Monoclinic ScB4Al3N8 from first principles

This crystal was built from ScGa4Al3N8 (Pm; itself made from GaN by substitution) by replacing Ga by B.

VASP relaxed the cell in r2SCAN, with PBE PAW potentials (B, N, Al, Sc_sv), a 520 eV cutoff, Gaussian smearing of 0.02 eV. That geometry also served for the hybrid HSEsol (VASP). A copy was also relaxed with PBEsol (VASP).

Computing times, on virtual CPUs of a shared Intel Xeon server
Method | k-points | One run
r2SCAN (VASP) | 6×9×3 | 2.6 min on 2 CPUs
PBEsol (VASP) | 6×9×3 | 3.7 min on 1 CPU
mBJ (VASP) | 6×9×3 | 7.7 min on 1 CPU
HSEsol (VASP) | 3×5×2 | 4 min on 6 CPUs
One run is the wall time to compute the 16-atom cell from scratch, at fixed geometry with those k-points, plus any analysis of its bands, orbitals and charges, which differs between methods.

The crystal is monoclinic (Pm). Its primitive cell in extended XYZ format, in Å:
16
Lattice="5.4419 0 0.0948 0 2.8451 0 0.1357 0 9.0238" pbc="T T T"
N 0.615 1.423 3.979
N 4.579 1.423 1.932
N 0.944 1.423 8.479
N 4.512 1.423 6.219
N 4.066 0 3.98
N 1.445 0 1.952
N 3.654 0 8.391
N 2.175 0 6.221
Al 1.054 1.423 6.65
Al 4.625 1.423 9.022
Al 1.752 0 0.084
Sc 1.983 0 4.142
B 0.739 1.423 2.396
B 4.649 1.423 4.659
B 4.246 0 2.577
B 3.651 0 6.778

Sc has 5 N at 1.98 to 2.25 Å; Al has 4 N at 1.82 to 2.05 Å.

Property | Method and value
Band gap (eV) | r2SCAN gives 2.78, HSEsol gives 3.62, PBEsol gives 2.27
Formation energy (eV/atom) | r2SCAN gives −1.147, PBEsol gives −1.090
Volume per atom (Å³) | r2SCAN gives 8.73, PBEsol gives 8.69
Harmonic-mean electron mass (m_e) | PBEsol gives 1.218

In r2SCAN the valence edge is mainly N p.

At 0 K, the machine-learned potential PET-OMAD-S+D3(BJ) finds no imaginary vibration in a supercell of 64 atoms.